Crystal record: Mg6CuO7 (R-3m)

Mg6CuO7 was modelled from Mg6ZnO7 (R-3m; itself made from MgO by substitution) by replacing Zn by Cu.

How was it computed?
The geometry is from PBEsol (420 eV cutoff) under symmetry constraints. Values from the machine-learned potential MACE-MPA-0 follow a separate relaxation.

Computing times, on virtual CPUs of a shared Intel Xeon (Granite Rapids) server
Method | k-points | One run
PBEsol | 11×11×11 | 2.3 min on 6 CPUs
MACE-MPA-0 | n/a | under 1 s on 1 CPU
One run is the wall time to compute the 14-atom cell from scratch, at fixed geometry with those k-points, plus any analysis of its bands, orbitals and charges, which differs between methods.

A machine-learned potential finds that this structure, once disturbed, distorts and gains at least 20 meV per atom. The density of states is a broadened average over interpolated bands, and can be 20% or more from the value at the Fermi level itself. The orbitals' densities at the program's own Fermi level add up to more than the PBEsol density of states. Two such values in three are over 10% too low, and some by half. PBEsol often misses the gap of magnetic compounds like this one. Bulk Mg6CuO7 was computed with parallel spins. At its relaxed geometry under PBEsol, the lower of two antiparallel starts ends within 15 meV per magnetic atom, so the true order is left open.

Where are the atoms?
The crystal is trigonal (R-3m). Its primitive cell in fractional coordinates:
a, b, c = 2.983, 2.983, 17.078 Å; α, β, γ = 90°, 95.01°, 120°
O 0.5712 0.2856 0.8569
O 0.1425 0.5713 0.7138
O 0.7151 0.8575 0.5726
O 0.2849 0.1425 0.4274
O 0.8575 0.4287 0.2862
O 0.4288 0.7144 0.1431
O 0 0 0
Mg 0.2856 0.6428 0.9284
Mg 0.8569 0.9284 0.7853
Mg 0.428 0.214 0.642
Mg 0.572 0.786 0.358
Mg 0.1431 0.0716 0.2147
Mg 0.7144 0.3572 0.0716
Cu 0 0.5 0.5

What is known of its stability?
At 0 K, MACE-MPA-0 finds it unstable, with imaginary vibration at the zone centre (down to 71i cm⁻¹).

What does the calculation predict?
Formation energy (eV/atom): PBEsol gives −2.407, MACE-MPA-0 gives −2.497
Spin moment per atom (μB): PBEsol gives 0.07
Volume per atom (Å³): PBEsol gives 9.35, MACE-MPA-0 gives 9.67
Density of states within 0.4 eV of E_F (states/eV per atom): PBEsol gives 0.19

It has no band gap in PBEsol, and the states at the Fermi level are mainly Cu d and O p.